Relaxed structures: Pd6CuZn2

One point defect at a time was put into Pd6CuZn2: Zn vacancy; Cu-on-Pd antisite (next to 2 Cu, 8 Pd and 2 Zn); H interstitial. The perfect cell has 27 atoms. Its lattice was held, and the atoms relaxed.

Pd6CuZn2 (Fmmm), relaxed in PBEsol:
{"group": "Fmmm", "cell": {"a": 3.977, "b": 10.471, "c": 11.935}, "sites": [["Cu", "4a", 0, 0, 0], ["Pd", "8h", 0, 0.1594, 0.5], ["Pd", "16m", 0, 0.1571, 0.1673], ["Zn", "8i", 0, 0, 0.3372]]}

A neutral Zn vacancy in Pd6CuZn2 (Fmmm), 27-atom cell, relaxed in r2SCAN:
{"group": "Fmm2", "cell": {"a": 10.344, "b": 12.137, "c": 12.128}, "sites": [["Cu", "4a", 0, 0, 0.3354], ["Cu", "8c", 0, 0.1706, 0.8336], ["Pd", "8d", 0.1497, 0, 0.8286], ["Pd", "8d", 0.1556, 0, 0.1666], ["Pd", "8d", 0.1591, 0, 0.5008], ["Pd", "16e", 0.1524, 0.1638, 0.6652], ["Pd", "16e", 0.1542, 0.1677, 0.002], ["Pd", "16e", 0.1618, 0.1648, 0.3332], ["Zn", "4a", 0, 0, 0.9961], ["Zn", "8c", 0, 0.1626, 0.4959], ["Zn", "8c", 0, 0.1679, 0.1726]]}

A neutral Zn vacancy in Pd6CuZn2 (Fmmm), 27-atom cell, relaxed in PBEsol:
{"group": "Fmm2", "cell": {"a": 10.471, "b": 11.932, "c": 11.935}, "sites": [["Cu", "4a", 0, 0, 0.3314], ["Cu", "8c", 0, 0.1704, 0.8333], ["Pd", "8d", 0.1509, 0, 0.8378], ["Pd", "8d", 0.1574, 0, 0.4998], ["Pd", "8d", 0.1606, 0, 0.1662], ["Pd", "16e", 0.1541, 0.164, 0.0012], ["Pd", "16e", 0.1557, 0.1677, 0.6651], ["Pd", "16e", 0.1627, 0.1649, 0.3335], ["Zn", "4a", 0, 0, 0.6701], ["Zn", "8c", 0, 0.1622, 0.1703], ["Zn", "8c", 0, 0.1676, 0.4943]]}

A neutral Cu-on-Pd antisite (next to 2 Cu, 8 Pd and 2 Zn) in Pd6CuZn2 (Fmmm), 27-atom cell, relaxed in r2SCAN:
{"group": "Fmm2", "cell": {"a": 12.128, "b": 12.137, "c": 10.344}, "sites": [["Cu", "4a", 0, 0, 0.3333], ["Cu", "4a", 0, 0, 0.6609], ["Cu", "8c", 0, 0.1599, 0.8316], ["Pd", "4a", 0, 0, 0.9973], ["Pd", "8c", 0, 0.1669, 0.4908], ["Pd", "8c", 0, 0.1689, 0.178], ["Pd", "8d", 0.1673, 0, 0.4888], ["Pd", "8d", 0.1688, 0, 0.1803], ["Pd", "16e", 0.1659, 0.1647, 0.6774], ["Pd", "16e", 0.1669, 0.1662, 0.9898], ["Zn", "8d", 0.1582, 0, 0.8327], ["Zn", "16e", 0.1639, 0.1678, 0.3338]]}

A neutral Cu-on-Pd antisite (next to 2 Cu, 8 Pd and 2 Zn) in Pd6CuZn2 (Fmmm), 27-atom cell, relaxed in PBEsol:
{"group": "Fmm2", "cell": {"a": 11.932, "b": 11.935, "c": 10.471}, "sites": [["Cu", "4a", 0, 0, 0.0046], ["Cu", "4a", 0, 0, 0.3336], ["Cu", "8d", 0.1606, 0, 0.8347], ["Pd", "4a", 0, 0, 0.6687], ["Pd", "8c", 0, 0.1671, 0.1765], ["Pd", "8c", 0, 0.1685, 0.4881], ["Pd", "8d", 0.1668, 0, 0.1748], ["Pd", "8d", 0.1687, 0, 0.4902], ["Pd", "16e", 0.1648, 0.1656, 0.9908], ["Pd", "16e", 0.1663, 0.1668, 0.6752], ["Zn", "8c", 0, 0.1585, 0.834], ["Zn", "16e", 0.1678, 0.164, 0.3331]]}

A neutral H interstitial in Pd6CuZn2 (Fmmm), 27-atom cell, relaxed in r2SCAN:
{"group": "Fmm2", "cell": {"a": 12.128, "b": 12.137, "c": 10.344}, "sites": [["Cu", "4a", 0, 0, 0.9871], ["Cu", "8c", 0, 0.17, 0.4946], ["H", "4a", 0, 0, 0.1683], ["Pd", "4a", 0, 0, 0.3454], ["Pd", "4a", 0, 0, 0.6474], ["Pd", "8c", 0, 0.1655, 0.1531], ["Pd", "8c", 0, 0.1666, 0.832], ["Pd", "8d", 0.1667, 0, 0.1506], ["Pd", "8d", 0.1672, 0, 0.8348], ["Pd", "16e", 0.1681, 0.1672, 0.3397], ["Pd", "16e", 0.1682, 0.1674, 0.6481], ["Zn", "8d", 0.1664, 0, 0.4948], ["Zn", "16e", 0.1617, 0.1659, 0.9926]]}

A neutral H interstitial in Pd6CuZn2 (Fmmm), 27-atom cell, relaxed in PBEsol:
{"group": "Fmm2", "cell": {"a": 11.932, "b": 11.935, "c": 10.471}, "sites": [["Cu", "4a", 0, 0, 0.0003], ["Cu", "8d", 0.1694, 0, 0.4937], ["H", "4a", 0, 0, 0.8224], ["Pd", "4a", 0, 0, 0.3388], ["Pd", "4a", 0, 0, 0.645], ["Pd", "8c", 0, 0.167, 0.1541], ["Pd", "8c", 0, 0.1671, 0.8361], ["Pd", "8d", 0.1662, 0, 0.834], ["Pd", "8d", 0.1666, 0, 0.1563], ["Pd", "16e", 0.1673, 0.1679, 0.65], ["Pd", "16e", 0.1673, 0.1678, 0.3382], ["Zn", "8c", 0, 0.1659, 0.4936], ["Zn", "16e", 0.166, 0.162, 0.9951]]}
